Crystal record: Mn2Fe2Co (C2/m)

The starting structure is that of Fe (Im-3m), with 2/5 of the Fe replaced by Mn and 1/5 of the Fe replaced by Co in one ordered arrangement.

We optimised the atoms and lattice with plane-wave PBEsol, keeping the symmetry. We then ran r2SCAN on the result. For comparison we relaxed it with the machine-learned potential PET-OMat-S.

Computing times, on virtual CPUs of a shared Intel Xeon (Granite Rapids) server
Method | k-points | Work | Runs | Total CPU time
PBEsol | 8×13×1 or 10×10×15 | 4 cells of 5 to 15 atoms, relaxed | 31 | 2.6 h
r2SCAN | 8×13×1 or 10×10×15 | 4 cells of 5 to 15 atoms, fixed geometry | 4 | 3.3 h
PET-OMat-S | n/a | 4 cells of 5 to 15 atoms, relaxed, some with phonons and elastic constants | 62 | under 20 s
This crystal was computed as one of a series. A total includes any relaxation, mostly from another method's geometry, and further runs for band edges, spin states, other properties or references, whose cells and meshes can differ.

The formation energy's elemental references include antiferromagnetic fcc Mn. The density of states is a broadened average over interpolated bands, and can be 20% or more from the value at the Fermi level itself. Bulk Mn2Fe2Co was computed with parallel spins. At its relaxed geometry under PBEsol, the lower of two antiparallel starts ends within 15 meV per magnetic atom, so the true order is left open.

The crystal is monoclinic, C2/m (No. 12), with a = 11.575 Å, b = 3.891 Å, c = 2.399 Å, β = 97.1°. Its sites are Mn 4i (0.2967, 0, 0.207); Fe 4i (0.0992, 0, 0.401); Co 2b (0, 1/2, 0).

Property | Method and value
Formation energy (eV/atom) | PBEsol gives 0.086, PET-OMat-S gives 0.061
Spin moment per atom (μB) | PBEsol gives 1.60, r2SCAN gives 1.96
Volume per atom (Å³) | PBEsol gives 10.72, PET-OMat-S gives 11.24
Bulk modulus (GPa) | PET-OMat-S gives 177
Density of states at E_F (states/eV per atom) | PBEsol gives 1.37, r2SCAN gives 0.86

It has no band gap in PBEsol, and the states at the Fermi level are mainly Mn d and Fe d.

At 0 K, PET-OMat-S finds no imaginary vibration in a supercell of 80 atoms. In PBEsol it is unstable against its elements.